Orthorhombic NaLa4MnO8 from first principles

The starting structure is that of LiLa4CoO8 (Cmmm), with Co replaced by Mn, and Li replaced by Na.

Method
VASP relaxed the atoms and the lattice in PBE+U, with PBE PAW potentials (O, Na_pv, Mn_pv, La), a 520 eV cutoff, Gaussian smearing of 0.05 eV, U = 3.9 eV on Mn d and 4×3×3 k-points along the computed cell's own vectors. r2SCAN was run once at that geometry, with no U, from the same starting spins. The spins are collinear and spin–orbit coupling is left out, so no moment has an orbital part. An atom's moment is the part within a sphere round it, so the atoms' moments needn't add up to the cell's. In a test, such moments on V to Ni lay typically 0.2 to 0.4 μB from measured ordered moments. In a test, a search of spin orders like the one below ended with antiparallel spins for three in four known antiferromagnets, and with parallel ones for seven in eight ferromagnets.

Computing times, on virtual CPUs of a shared server
Method | k-points | Work | Runs | Total CPU time
PBE+U (VASP) | 4×3×3 | 1 cell of 28 atoms, relaxed | 7 | 10 h
r2SCAN (VASP) | 4×3×3 | 1 cell of 28 atoms, fixed geometry | 1 | 2.5 h
A total includes any relaxation, mostly from another method's geometry, and further runs for band edges, spin states, other properties or references, whose cells and meshes can differ.

A machine-learned potential finds that the relaxed structure, once disturbed, distorts and gains about 33 meV per atom or more. The PBE+U formation energy is against the pure elements, each relaxed by the same method but with no U on Mn. It includes the fitted corrections of Wang et al. (2021) that the Materials Project uses: −0.687 eV for each O and −1.668 eV for each Mn. In a test on known compounds, such values lay typically 0.05 eV per atom from measured enthalpies, and over 0.18 in one case of ten. It doesn't show whether the crystal is stable against other compounds.

Results
Net spin moment of the 28-atom cell: PBE+U gives 0.00 μB, r2SCAN gives 0.00 μB
Formation energy: PBE+U gives −3.230 eV/atom
Volume: PBE+U gives 14.31 Å³ per atom

In PBE+U the state given has antiparallel spins that cancel, and a gap at the computed k-points. Its spins started with sizes of 5 μB on Mn. The cell was doubled to hold this order. The crystal was first relaxed from a start with parallel spins, and two other patterns of signs were then tried at that geometry. The lower lay 4 meV per atom of Mn below the first state, so it was relaxed in its turn and is the one given. The first had parallel spins, with a net moment of 8.00 μB for this cell. So small a difference leaves the true order open. The relaxation kept the symmetry of the atoms and their starting spins. Any distortions of under 0.02 Å were then averaged out.

Structure
The crystal is orthorhombic (Cmmm). Its 28-atom cell in extended XYZ format, in Å:
28
Lattice="-2.7991 6.3743 0 -5.5983 0 -5.6127 -5.5983 0 5.6127" pbc="T T T"
O -5.598 4.005 -2.806
O -8.397 2.369 2.806
O -11.197 2.352 0
O -8.397 4.023 0
O -6.93 0 1.326
O -9.864 0 1.326
O -4.266 0 -1.326
O -1.332 0 -1.326
O -5.598 4.005 2.806
O -8.397 2.369 -2.806
O -5.598 2.352 0
O -2.799 4.023 0
O -1.332 0 1.326
O -4.266 0 1.326
O -9.864 0 -1.326
O -6.93 0 -1.326
Na -2.799 0 -2.806
Na -2.799 0 2.806
Mn 0 0 0
Mn -5.598 0 0
La -8.397 1.754 0
La -11.197 4.621 0
La -8.397 4.611 2.806
La -5.598 1.764 -2.806
La -2.799 1.754 0
La -5.598 4.621 0
La -8.397 4.611 -2.806
La -5.598 1.764 2.806

Spin moments in μB, in the same order of atoms:
PBE+U: 0.00 0.00 0.05 −0.05 0.00 0.00 0.00 0.00 0.00 0.00 −0.05 0.05 0.00 0.00 0.00 0.00 0.00 0.00 3.72 −3.72 −0.01 0.01 0.00 0.00 0.01 −0.01 0.00 0.00
r2SCAN: 0.00 0.00 0.06 −0.06 −0.01 0.01 −0.01 0.01 0.00 0.00 −0.06 0.06 0.01 −0.01 0.01 −0.01 0.00 0.00 3.59 −3.59 −0.01 0.01 0.00 0.00 0.01 −0.01 0.00 0.00